Relaxed structures: Sn3Si8C3

One point defect at a time was put into Sn3Si8C3: Si vacancy (site 3 of 8); Sn vacancy (site 2 of 3). The perfect cell has 42 atoms. Its lattice was held, and the atoms relaxed.

Sn3Si8C3 (Cm), relaxed in r2SCAN:
{"group": "Cm", "cell": {"a": 6.008, "b": 3.469, "c": 25.16, "beta": 94.57}, "sites": [["C", "2a", 0.0011, 0.5, 0.5045], ["C", "2a", 0.09, 0, 0.2773], ["C", "2a", 0.1116, 0, 0.3413], ["Si", "2a", 0.0261, 0.5, 0.5785], ["Si", "2a", 0.1329, 0.5, 0.8894], ["Si", "2a", 0.2067, 0, 0.62], ["Si", "2a", 0.2394, 0, 0.7128], ["Si", "2a", 0.2867, 0.5, 0.3659], ["Si", "2a", 0.4141, 0, 0.25], ["Si", "2a", 0.4198, 0.5, 0.7535], ["Si", "2a", 0.4519, 0.5, 0.8465], ["Sn", "2a", 0.1692, 0.5, 0.9964], ["Sn", "2a", 0.3231, 0.5, 0.471], ["Sn", "2a", 0.3773, 0, 0.1429]]}

Sn3Si8C3 (Cm), relaxed in PBEsol:
{"group": "Cm", "cell": {"a": 5.945, "b": 3.433, "c": 24.712, "beta": 94.6}, "sites": [["C", "2a", 0.389, 0.5, 0.6639], ["C", "2a", 0.4108, 0.5, 0.7285], ["C", "2a", 0.4999, 0, 0.4979], ["Si", "2a", 0.0463, 0, 0.1471], ["Si", "2a", 0.0788, 0, 0.2416], ["Si", "2a", 0.0867, 0.5, 0.7562], ["Si", "2a", 0.214, 0, 0.639], ["Si", "2a", 0.2601, 0.5, 0.2848], ["Si", "2a", 0.2939, 0.5, 0.3788], ["Si", "2a", 0.3644, 0, 0.1007], ["Si", "2a", 0.4752, 0, 0.4229], ["Sn", "2a", 0.1232, 0.5, 0.8648], ["Sn", "2a", 0.1782, 0, 0.5326], ["Sn", "2a", 0.3295, 0, 0.991]]}

A neutral Si vacancy (site 3 of 8) in Sn3Si8C3 (Cm), 42-atom cell, relaxed in r2SCAN:
41
Lattice="0 6.0084 0 5.2034 3.0042 0 -1.7345 -1.0014 -25.0803" pbc="T T T"
Sn 0.117 4.073 -21.46
Sn 3.569 4.07 -21.461
Sn 1.84 7.065 -21.461
Si 0.099 4.063 -18.771
Si 3.567 4.063 -18.772
Si 1.833 7.066 -18.772
C 0.097 2.059 -18.087
C 3.566 2.059 -18.087
C 1.834 5.064 -18.084
C 0.097 2.059 -16.481
C 3.566 2.059 -16.481
C 1.83 5.062 -16.477
Si 0.093 0.054 -15.86
Si 1.828 3.058 -15.86
Si 3.568 6.066 -15.856
Sn 1.819 3.055 -13.223
Sn 0.086 6.057 -13.223
Sn 3.57 6.067 -13.208
C 0.105 4.066 -12.351
C 3.552 4.055 -12.383
C 1.818 7.057 -12.383
Si 0.166 4.101 -10.488
Si 3.49 4.094 -10.532
Si 1.822 6.984 -10.532
Si 0.076 2.045 -9.474
Si 3.544 2.048 -9.474
Si 1.863 5.081 -9.231
Si -0.182 2.091 -7.143
Si 3.454 7.809 -7.143
Si 2.606 5.51 -6.586
Si 1.754 3.171 -6.258
Si 0.154 5.941 -6.258
Si 3.181 5.842 -4.197
Si -0.165 -0.049 -3.924
Si 1.61 2.886 -3.924
Si 4.914 6.843 -3.03
Si 3.291 3.99 -2.803
Si 1.632 6.864 -2.803
Sn 4.923 6.848 -0.33
Sn 1.594 0.93 -0.117
Sn 3.337 3.92 -0.117

A neutral Si vacancy (site 3 of 8) in Sn3Si8C3 (Cm), 42-atom cell, relaxed in PBEsol:
41
Lattice="0 5.9455 0 5.1489 2.9727 0 -1.7163 -0.9909 -24.6327" pbc="T T T"
Sn -0.186 -0.085 -24.477
Sn 1.549 2.854 -24.477
Sn 0.088 4.015 -21.276
Sn 3.576 4.075 -21.277
Sn 1.884 7.004 -21.277
Si 0.113 4.029 -18.581
Si 3.548 4.033 -18.583
Si 1.834 7.002 -18.583
C 0.113 2.046 -17.899
C 3.545 2.048 -17.899
C 1.831 5.021 -17.898
C 0.111 2.045 -16.303
C 3.543 2.046 -16.303
C 1.826 5.018 -16.302
Si 0.105 0.061 -15.683
Si 1.822 3.033 -15.683
Si 3.544 6.01 -15.68
Sn 0.086 0.049 -13.047
Sn 1.802 3.022 -13.047
Sn 3.535 6.004 -13.035
C 0.104 4.024 -12.163
C 3.515 4.015 -12.194
C 1.802 6.982 -12.194
Si 0.166 4.059 -10.305
Si 3.441 4.062 -10.346
Si 1.806 6.894 -10.346
Si 0.079 2.018 -9.254
Si 3.504 2.032 -9.254
Si 1.829 5.02 -8.984
Si -0.212 2.066 -6.928
Si 3.399 7.702 -6.928
Si 2.545 5.433 -6.438
Si 1.706 3.141 -6.034
Si 0.141 5.853 -6.034
Si 3.142 5.778 -4.068
Si -0.17 -0.048 -3.699
Si 1.59 2.85 -3.699
Si 4.823 6.748 -2.773
Si 3.253 4 -2.553
Si 1.658 6.762 -2.553
Sn 4.846 6.761 -0.047
